Relaxed structures: CuAlTe2

In CuAlTe2, one Te atom in 16 was replaced by Ge or Sn. All runs used one cell of 32 atoms, in which the atoms and the lattice relaxed.

CuAlTe2 (I-42d), relaxed in SG4 (VASP):
{"group": "I-42d", "cell": {"a": 5.994, "c": 11.903}, "sites": [["Al", "4b", 0, 0, 0.5], ["Cu", "4a", 0, 0, 0], ["Te", "8d", 0.238, 0.75, 0.125]]}

Ge substituting for Te in CuAlTe2 (I-42d), 1 in 16, relaxed in r2SCAN (our DFT code):
32
Lattice="5.9815 6.033 -0.048 -5.9815 6.033 0.048 -0.0949 -6.033 12.0012" pbc="T T T"
Al -2.939 3.012 0.081
Cu -5.974 6.014 0.071
Te 1.477 4.525 1.483
Te -1.452 7.493 1.497
Te -1.348 1.499 1.606
Te -4.521 4.505 1.555
Al 3.003 6.032 3.011
Cu -0.039 9.046 2.973
Cu 0.12 3.05 3.114
Al -3.124 6.163 3.109
Ge 1.46 1.603 4.488
Te -1.557 4.453 4.499
Te 4.476 4.453 4.478
Te 1.46 7.58 4.488
Al 0.062 0.13 5.916
Cu 2.799 3.05 5.863
Al -0.084 6.032 5.966
Cu -3.023 3.013 6.052
Te 4.267 1.499 7.371
Te 1.459 -1.528 7.469
Te -1.61 1.46 7.527
Te 1.443 4.525 7.493
Al -0.123 -3.021 8.944
Cu -3.081 -0.002 9.043
Cu 2.912 -0.019 8.954
Al -0.085 2.991 9.015
Te -1.578 -1.48 10.513
Te -4.614 1.445 10.52
Te 1.457 1.445 10.507
Te -1.578 4.569 10.513
Cu -0.076 -0.002 11.983
Al -3.072 2.991 12.011

Ge substituting for Te in CuAlTe2 (I-42d), 1 in 16, relaxed in PBEsol (our DFT code):
32
Lattice="5.9396 5.9748 -0.045 -5.9396 5.9748 0.045 -0.0886 -5.9748 11.9538" pbc="T T T"
Cu 0.01 11.924 0.024
Al -2.924 2.976 0.08
Te 1.446 4.479 1.478
Te -1.413 7.41 1.496
Te -1.322 1.476 1.592
Te -4.505 4.465 1.557
Al 2.983 5.969 3.005
Cu -0.037 8.957 2.962
Cu 0.088 3.032 3.069
Al -3.111 6.125 3.11
Ge 1.452 1.666 4.471
Te -1.552 4.386 4.475
Te 4.456 4.386 4.468
Te 1.452 7.53 4.471
Al 0.074 0.15 5.878
Cu 2.816 3.032 5.874
Al -0.08 5.969 5.938
Cu -3 2.982 6.026
Te 1.469 -1.509 7.431
Te 4.225 1.476 7.351
Te -1.623 1.435 7.492
Te 1.458 4.479 7.465
Al -0.112 -2.998 8.908
Cu 2.893 -0.026 8.919
Cu -3.058 -0.008 9.011
Al -0.087 2.955 8.975
Te -1.562 -1.45 10.471
Te -4.574 1.404 10.483
Te 1.449 1.404 10.459
Te -1.562 4.546 10.471
Cu -0.067 -0.008 11.931
Al -3.038 2.955 11.967

Ge substituting for Te in CuAlTe2 (I-42d), 1 in 16, relaxed in SG4 (VASP):
32
Lattice="5.9264 5.9748 -0.052 -5.9264 5.9748 0.052 -0.1026 -5.9748 11.9263" pbc="T T T"
Cu 0.01 11.924 0.027
Al -2.904 2.971 0.092
Te 1.452 4.487 1.468
Te -1.416 7.402 1.492
Te -1.302 1.478 1.606
Te -4.492 4.459 1.557
Cu -0.041 8.955 2.95
Al 2.982 5.974 2.999
Cu 0.099 3.053 3.069
Al -3.111 6.123 3.106
Ge 1.443 1.656 4.459
Te -1.561 4.384 4.465
Te 4.447 4.384 4.454
Te 1.443 7.526 4.459
Cu 2.787 3.053 5.85
Al 0.071 0.148 5.865
Al -0.096 5.974 5.92
Cu -2.999 2.98 6.021
Te 4.188 1.478 7.313
Te 1.452 -1.516 7.414
Te -1.624 1.427 7.478
Te 1.434 4.487 7.451
Al -0.136 -3.004 8.879
Cu 2.876 -0.026 8.892
Cu -3.064 -0.005 8.999
Al -0.096 2.954 8.957
Te -1.571 -1.456 10.449
Te 1.442 1.406 10.436
Te -1.571 4.542 10.449
Te -4.585 1.406 10.461
Cu -0.079 -0.005 11.898
Al -3.047 2.954 11.941

Sn substituting for Te in CuAlTe2 (I-42d), 1 in 16, relaxed in r2SCAN (our DFT code):
32
Lattice="6.0094 6.0451 -0.0556 -6.0094 6.0451 0.0556 -0.1097 -6.0451 12.0875" pbc="T T T"
Al -2.966 2.992 0.049
Cu 0.003 12.044 0.036
Te 1.502 4.559 1.455
Te -1.414 7.503 1.47
Te -1.384 1.485 1.593
Te -4.531 4.478 1.551
Cu -0.022 3.188 2.987
Al 3.007 6.047 3.029
Al -3.076 6.131 3.044
Cu -0.029 9.048 2.991
Sn 1.461 1.706 4.519
Te 4.506 4.463 4.486
Te 1.461 7.583 4.519
Te -1.583 4.463 4.552
Al -0.011 0.086 6.05
Al -0.085 6.047 6.009
Cu -3.058 3.003 6.102
Cu 2.944 3.188 6.051
Te 4.306 1.485 7.445
Te 1.444 -1.567 7.542
Te -1.673 1.458 7.624
Te 1.42 4.559 7.583
Al -0.121 -3.053 9.045
Cu 2.919 -0.046 9.002
Al -0.111 2.99 9.079
Cu -3.127 -0.001 9.163
Te 1.457 1.437 10.531
Te -1.598 -1.502 10.59
Te -1.598 4.566 10.59
Te -4.654 1.437 10.65
Cu -0.07 -0.001 12.018
Al -3.086 2.99 12.102

Sn substituting for Te in CuAlTe2 (I-42d), 1 in 16, relaxed in PBEsol (our DFT code):
32
Lattice="5.963 5.9925 -0.0549 -5.963 5.9925 0.0549 -0.108 -5.9925 12.0315" pbc="T T T"
Cu 0.004 11.932 0.039
Al -2.944 2.961 0.051
Te 1.471 4.522 1.446
Te -1.377 7.428 1.466
Te -1.35 1.465 1.583
Te -4.515 4.439 1.553
Cu -0.041 3.171 2.95
Al 2.986 5.994 3.02
Al -3.061 6.092 3.042
Cu -0.03 8.967 2.977
Sn 1.45 1.752 4.498
Te -1.578 4.399 4.529
Te 4.479 4.399 4.467
Te 1.45 7.542 4.498
Al -0.001 0.1 6.01
Cu 2.942 3.171 6.046
Al -0.085 5.994 5.976
Cu -3.033 2.975 6.074
Te 4.251 1.465 7.413
Te 1.453 -1.553 7.498
Te 1.429 4.522 7.55
Te -1.686 1.435 7.585
Al -0.119 -3.032 9
Cu 2.897 -0.053 8.957
Al -0.114 2.958 9.033
Cu -3.106 -0.003 9.127
Te -1.585 -1.47 10.541
Te 1.449 1.4 10.475
Te -1.585 4.546 10.541
Te -4.62 1.4 10.608
Cu -0.065 -0.003 11.955
Al -3.057 2.958 12.05

Sn substituting for Te in CuAlTe2 (I-42d), 1 in 16, relaxed in SG4 (VASP):
32
Lattice="5.9519 5.9874 -0.0611 -5.9519 5.9874 0.0611 -0.1204 -5.9874 12.0097" pbc="T T T"
Cu 0.003 11.915 0.044
Al -2.927 2.953 0.061
Te 1.482 4.524 1.435
Te -1.374 7.41 1.462
Te -1.336 1.461 1.593
Te -4.501 4.428 1.557
Cu -0.043 3.194 2.937
Al 2.983 5.991 3.017
Al -3.064 6.094 3.04
Cu -0.035 8.957 2.967
Sn 1.443 1.765 4.488
Te -1.589 4.397 4.521
Te 4.475 4.397 4.456
Te 1.443 7.532 4.488
Al -0.002 0.106 5.997
Cu 2.928 3.194 6.04
Al -0.098 5.991 5.96
Cu -3.031 2.969 6.07
Te 4.222 1.461 7.383
Te 1.435 -1.559 7.481
Te 1.404 4.524 7.541
Te -1.692 1.422 7.576
Cu 2.882 -0.06 8.933
Al -0.139 -3.035 8.977
Al -0.125 2.95 9.017
Cu -3.117 -0.002 9.125
Te -1.593 -1.475 10.524
Te 1.446 1.4 10.451
Te -1.593 4.534 10.524
Te -4.633 1.4 10.596
Cu -0.069 -0.002 11.922
Al -3.061 2.95 12.031
